Computed properties of Os5Ru4As6 (R3)

Os5Ru4As6 was derived from Ru3P2 (P-3m1) by replacing P by As, then replacing 55.6% of the Ru by Os in an ordered pattern.

Structure relaxed by r2SCAN in our DFT code. Also run on that structure: the hybrid HSE06 (our DFT code). Relaxed separately: the machine-learned potential SevenNet-0.

Computing times, on virtual CPUs of a shared AMD EPYC server
Method | k-points | One run
r2SCAN (our DFT code) | 6×6×6 | 3 min on 1 CPU
r2SCAN (GPAW) | 6×6×6 | not given
r2SCAN+SOC (our DFT code) | 6×6×6 | 1.8 min on 6 CPUs
HSE06 (our DFT code) | 6×6×6 | 72 s on 16 CPUs
SevenNet-0 | n/a | under 1 s on 1 CPU
One run is the wall time to compute the 15-atom cell from scratch, at fixed geometry with those k-points, plus any analysis of its bands, orbitals and charges, which differs between methods.

HSE06 tends to make a metal's bands too wide and its moments too large, so a GGA is often nearer to measurement. The density of states is a broadened average over interpolated bands, and can be 20% or more from the value at the Fermi level itself.

data_Os5Ru4As6
_symmetry_space_group_name_H-M 'R3'
_symmetry_Int_Tables_number 146
_cell_length_a 6.906
_cell_length_b 6.906
_cell_length_c 16.749
_cell_angle_alpha 90
_cell_angle_beta 90
_cell_angle_gamma 120
loop_
_atom_site_label
_atom_site_fract_x
_atom_site_fract_y
_atom_site_fract_z
As1 0 0 0.2585
As2 0 0 0.5921
As3 0 0 0.925
As4 0.3344 0.0009 0.0746
Os1 0.3338 0.3328 0.3333
Os2 0 0 0.1121
Os3 0 0 0.4458
Ru1 0 0 0.7788
Ru2 0.0003 0.3333 0.2213

At 0 K, SevenNet-0 finds it unstable, with imaginary vibration at the zone centre (down to 55i cm⁻¹). In r2SCAN it is unstable against its elements.

Property | Method and value
Formation energy (eV/atom) | r2SCAN gives 0.203, SevenNet-0 gives 0.132
Volume per atom (Å³) | r2SCAN gives 15.38, SevenNet-0 gives 15.96
Density of states within 0.4 eV of E_F (states/eV per atom) | r2SCAN gives 0.68, HSE06 gives 0.50

It has no band gap in r2SCAN, and the states at the Fermi level are mainly Os d and Ru d. It has none in HSE06 either.